Relaxed structures: Bi5Sb3

The amount of Sn in Bi5Sb3 was varied, by putting it in place of one Bi atom (next to 3 Sb) in cells of 32, 16 and 8 atoms. In each cell the atoms and the lattice relaxed.

Bi5Sb3 (R3m), relaxed in RPBE (VASP):
{"group": "R3m", "cell": {"a": 9.076, "c": 12.402}, "sites": [["Bi", "3a", 0, 0, 0.2713], ["Bi", "3a", 0, 0, 0.7324], ["Bi", "9b", 0.1692, 0.3384, 0.6023], ["Sb", "9b", 0.0007, 0.5003, 0.7298]]}

Bi5Sb3 (R3m), relaxed in r2SCAN+rVV10+SOC (our DFT code):
{"group": "R3m", "cell": {"a": 8.946, "c": 11.991}, "sites": [["Bi", "3a", 0, 0, 0.2694], ["Bi", "3a", 0, 0, 0.7345], ["Bi", "9b", 0.1688, 0.3376, 0.6017], ["Sb", "9b", 0.0003, 0.5001, 0.7303]]}

Sn substituting for Bi (next to 3 Sb) in Bi5Sb3 (R3m), 5% Sn, relaxed in r2SCAN (our DFT code):
{"group": "R3m", "cell": {"a": 17.799, "c": 12.203}, "sites": [["Bi", "3a", 0, 0, 0.4838], ["Bi", "9b", 0.0002, 0.5001, 0.019], ["Bi", "9b", 0.0819, 0.1638, 0.6877], ["Bi", "9b", 0.167, 0.334, 0.8167], ["Bi", "9b", 0.1689, 0.0845, 0.352], ["Bi", "18c", 0.0026, 0.2512, 0.0196], ["Sb", "9b", 0.0817, 0.1635, 0.1431], ["Sb", "9b", 0.1655, 0.0828, 0.8165], ["Sb", "18c", 0.0008, 0.2501, 0.4798], ["Sn", "3a", 0, 0, 0.015]]}

Sn substituting for Bi (next to 3 Sb) in Bi5Sb3 (R3m), 5% Sn, relaxed in PBE (our DFT code):
{"group": "R3m", "cell": {"a": 17.947, "c": 12.093}, "sites": [["Bi", "3a", 0, 0, 0.7322], ["Bi", "9b", 0.0001, 0.5, 0.2694], ["Bi", "9b", 0.0812, 0.1624, 0.9348], ["Bi", "9b", 0.1668, 0.3335, 0.0653], ["Bi", "9b", 0.1704, 0.0852, 0.5999], ["Bi", "18c", 0.0043, 0.2519, 0.2679], ["Sb", "9b", 0.0815, 0.1629, 0.3962], ["Sb", "9b", 0.1657, 0.0829, 0.0681], ["Sb", "18c", 0.0007, 0.25, 0.7324], ["Sn", "3a", 0, 0, 0.2649]]}

Sn substituting for Bi (next to 3 Sb) in Bi5Sb3 (R3m), 5% Sn, relaxed in RPBE (VASP):
{"group": "R3m", "cell": {"a": 18.052, "c": 12.514}, "sites": [["Bi", "3a", 0, 0, 0.481], ["Bi", "9b", 0.0812, 0.1625, 0.6872], ["Bi", "9b", 0.1667, 0.3334, 0.3552], ["Bi", "9b", 0.1669, 0.3338, 0.8137], ["Bi", "9b", 0.1701, 0.0851, 0.3518], ["Bi", "18c", 0.0043, 0.2517, 0.0196], ["Sb", "9b", 0.0815, 0.1629, 0.1437], ["Sb", "9b", 0.1656, 0.0828, 0.8163], ["Sb", "18c", 0.0003, 0.2498, 0.4802], ["Sn", "3a", 0, 0, 0.0161]]}

Sn substituting for Bi (next to 3 Sb) in Bi5Sb3 (R3m), 5% Sn, relaxed in r2SCAN+rVV10+SOC (our DFT code):
{"group": "R3m", "cell": {"a": 17.792, "c": 12.044}, "sites": [["Bi", "3a", 0, 0, 0.4862], ["Bi", "9b", 0.082, 0.164, 0.6872], ["Bi", "9b", 0.1671, 0.3342, 0.353], ["Bi", "9b", 0.1672, 0.3345, 0.8181], ["Bi", "9b", 0.1687, 0.0844, 0.3509], ["Bi", "18c", 0.0026, 0.2511, 0.0182], ["Sb", "9b", 0.0809, 0.1618, 0.1421], ["Sb", "9b", 0.1645, 0.0822, 0.8182], ["Sb", "18c", 0.0006, 0.2502, 0.4807], ["Sn", "3a", 0, 0, 0.0122]]}

Sn substituting for Bi (next to 3 Sb) in Bi5Sb3 (R3m), 5% Sn, relaxed in LDA (SIESTA):
{"group": "R3m", "cell": {"a": 17.64, "c": 11.534}, "sites": [["Bi", "3a", 0, 0, 0.7342], ["Bi", "9b", 0.0001, 0.5, 0.7342], ["Bi", "9b", 0.0812, 0.1625, 0.9315], ["Bi", "9b", 0.1667, 0.3335, 0.5989], ["Bi", "9b", 0.1703, 0.0852, 0.5969], ["Bi", "18c", 0.004, 0.2519, 0.2652], ["Sb", "9b", 0.0811, 0.1622, 0.3995], ["Sb", "9b", 0.166, 0.083, 0.0716], ["Sb", "18c", 0.0014, 0.2504, 0.7358], ["Sn", "3a", 0, 0, 0.2616]]}

Sn substituting for Bi (next to 3 Sb) in Bi5Sb3 (R3m), 10% Sn, relaxed in r2SCAN (our DFT code):
{"group": "R3m", "cell": {"a": 8.898, "c": 23.989}, "sites": [["Bi", "3a", 0, 0, 0.3828], ["Bi", "3a", 0, 0, 0.6168], ["Bi", "3a", 0, 0, 0.8826], ["Bi", "9b", 0.1695, 0.339, 0.9487], ["Bi", "9b", 0.1699, 0.3398, 0.4485], ["Sb", "9b", 0.001, 0.5005, 0.8834], ["Sb", "9b", 0.1706, 0.3413, 0.7194], ["Sn", "3a", 0, 0, 0.1178]]}

Sn substituting for Bi (next to 3 Sb) in Bi5Sb3 (R3m), 10% Sn, relaxed in PBE (our DFT code):
{"group": "R3m", "cell": {"a": 8.967, "c": 23.869}, "sites": [["Bi", "3a", 0, 0, 0.1178], ["Bi", "3a", 0, 0, 0.3817], ["Bi", "3a", 0, 0, 0.6175], ["Bi", "9b", 0.0063, 0.5032, 0.3841], ["Bi", "9b", 0.0075, 0.5037, 0.8844], ["Sb", "9b", 0.0008, 0.5004, 0.1171], ["Sb", "9b", 0.0089, 0.5044, 0.615], ["Sn", "3a", 0, 0, 0.8812]]}

Sn substituting for Bi (next to 3 Sb) in Bi5Sb3 (R3m), 10% Sn, relaxed in RPBE (VASP):
{"group": "R3m", "cell": {"a": 9.036, "c": 24.461}, "sites": [["Bi", "3a", 0, 0, 0.383], ["Bi", "3a", 0, 0, 0.6173], ["Bi", "3a", 0, 0, 0.8827], ["Bi", "9b", 0.1698, 0.3395, 0.9485], ["Bi", "9b", 0.1703, 0.3405, 0.4482], ["Sb", "9b", 0.1668, 0.3337, 0.217], ["Sb", "9b", 0.1707, 0.3414, 0.7193], ["Sn", "3a", 0, 0, 0.1179]]}

Sn substituting for Bi (next to 3 Sb) in Bi5Sb3 (R3m), 10% Sn, relaxed in r2SCAN+rVV10+SOC (our DFT code):
{"group": "R3m", "cell": {"a": 8.882, "c": 23.753}, "sites": [["Bi", "3a", 0, 0, 0.118], ["Bi", "3a", 0, 0, 0.3833], ["Bi", "3a", 0, 0, 0.6176], ["Bi", "9b", 0.0055, 0.5028, 0.3843], ["Bi", "9b", 0.0066, 0.5033, 0.8846], ["Sb", "9b", 0.0108, 0.5054, 0.614], ["Sb", "9b", 0.1674, 0.3349, 0.4507], ["Sn", "3a", 0, 0, 0.8804]]}

Sn substituting for Bi (next to 3 Sb) in Bi5Sb3 (R3m), 10% Sn, relaxed in LDA (SIESTA):
{"group": "R3m", "cell": {"a": 8.799, "c": 22.896}, "sites": [["Bi", "3a", 0, 0, 0.1185], ["Bi", "3a", 0, 0, 0.3799], ["Bi", "3a", 0, 0, 0.6182], ["Bi", "9b", 0.0065, 0.5033, 0.3827], ["Bi", "9b", 0.0078, 0.5039, 0.8831], ["Sb", "9b", 0.0019, 0.5009, 0.119], ["Sb", "9b", 0.0113, 0.5057, 0.6166], ["Sn", "3a", 0, 0, 0.8792]]}

Sn substituting for Bi (next to 3 Sb) in Bi5Sb3 (R3m), 20% Sn, relaxed in r2SCAN (our DFT code):
{"group": "R3m", "cell": {"a": 8.83, "c": 12.193}, "sites": [["Bi", "3a", 0, 0, 0.2342], ["Bi", "9b", 0.1706, 0.3413, 0.1025], ["Sb", "9b", 0.1674, 0.3349, 0.5631], ["Sn", "3a", 0, 0, 0.769]]}

Sn substituting for Bi (next to 3 Sb) in Bi5Sb3 (R3m), 20% Sn, relaxed in PBE (our DFT code):
{"group": "R3m", "cell": {"a": 8.94, "c": 11.854}, "sites": [["Bi", "3a", 0, 0, 0.2334], ["Bi", "9b", 0.1733, 0.3466, 0.0997], ["Sb", "9b", 0.1675, 0.335, 0.568], ["Sn", "3a", 0, 0, 0.7638]]}

Sn substituting for Bi (next to 3 Sb) in Bi5Sb3 (R3m), 20% Sn, relaxed in RPBE (VASP):
{"group": "R3m", "cell": {"a": 8.968, "c": 12.462}, "sites": [["Bi", "3a", 0, 0, 0.2339], ["Bi", "9b", 0.1709, 0.3418, 0.1032], ["Sb", "9b", 0.1678, 0.3355, 0.5627], ["Sn", "3a", 0, 0, 0.7683]]}

Sn substituting for Bi (next to 3 Sb) in Bi5Sb3 (R3m), 20% Sn, relaxed in r2SCAN+rVV10+SOC (our DFT code):
{"group": "R3m", "cell": {"a": 8.822, "c": 11.947}, "sites": [["Bi", "3a", 0, 0, 0.2368], ["Bi", "9b", 0.1705, 0.3411, 0.1016], ["Sb", "9b", 0.1687, 0.3374, 0.5644], ["Sn", "3a", 0, 0, 0.7653]]}

Sn substituting for Bi (next to 3 Sb) in Bi5Sb3 (R3m), 20% Sn, relaxed in LDA (SIESTA) (doubtful: it relaxed to a cell whose proportions differ from the given one's by over 8%):
{"group": "R3m", "cell": {"a": 8.803, "c": 11.226}, "sites": [["Bi", "3a", 0, 0, 0.2299], ["Bi", "9b", 0.1759, 0.3517, 0.0959], ["Sb", "9b", 0.1686, 0.3372, 0.5749], ["Sn", "3a", 0, 0, 0.7577]]}
